Relaxed structures: ZnMn2Te4

In ZnMn2Te4, every Mn atom was replaced by Cr, Fe or Co. Each began in the structure of ZnMn2Te4, and the atoms and the lattice relaxed within its symmetry.

ZnMn2Te4 (Fd-3m), spin-polarized, relaxed in PBE (VASP):
{"group": "Fd-3m", "origin": 2, "cell": {"a": 11.52}, "sites": [["Mn", "16d", 0, 0, 0.5], ["Te", "32e", 0.0089, 0.0089, 0.7411], ["Zn", "8a", 0.125, 0.125, 0.125]]}
